Crystal record: InAu2Sb (Pmmn)

The starting structure is that of Au3In (Pmmn), with 1/3 of the Au replaced by Sb in one ordered arrangement.

We optimised the atoms and lattice with plane-wave PBEsol in VASP, keeping the symmetry. For comparison we relaxed it with the machine-learned potential MACE-MPA-0.

Computing times, on virtual CPUs of a shared Intel Xeon server
Method | k-points | One run
PBEsol (VASP) | 9×7×6 | 3.7 min on 1 CPU
r2SCAN (VASP) | 9×7×6 | 6.7 min on 2 CPUs
MACE-MPA-0 | n/a | under 1 s on 1 CPU
One run is the wall time to compute the 8-atom cell from scratch, at fixed geometry with those k-points, plus any analysis of its bands, orbitals and charges, which differs between methods.

The density of states is a broadened average over interpolated bands, and can be 20% or more from the value at the Fermi level itself.

Property | PBEsol | MACE-MPA-0
Formation energy (eV/atom) | −0.158 | −0.147
Volume per atom (Å³) | 22.45 | 23.81
Bulk modulus (GPa) | n/a | 75
Density of states at E_F (states/eV per atom) | 0.32 | n/a
Highest phonon at Γ (cm⁻¹) | 176 | 157

It has no band gap in PBEsol.

At 0 K, PBEsol finds no imaginary vibration at the zone centre.

The crystal is orthorhombic, Pmmn (No. 59, origin choice 1), with a = 4.383 Å, b = 5.517 Å, c = 7.426 Å. Its sites are In 2a (0, 0, 0.584); Sb 2b (1/2, 0, 0.091); Au 4e (0, 0.252, 0.251).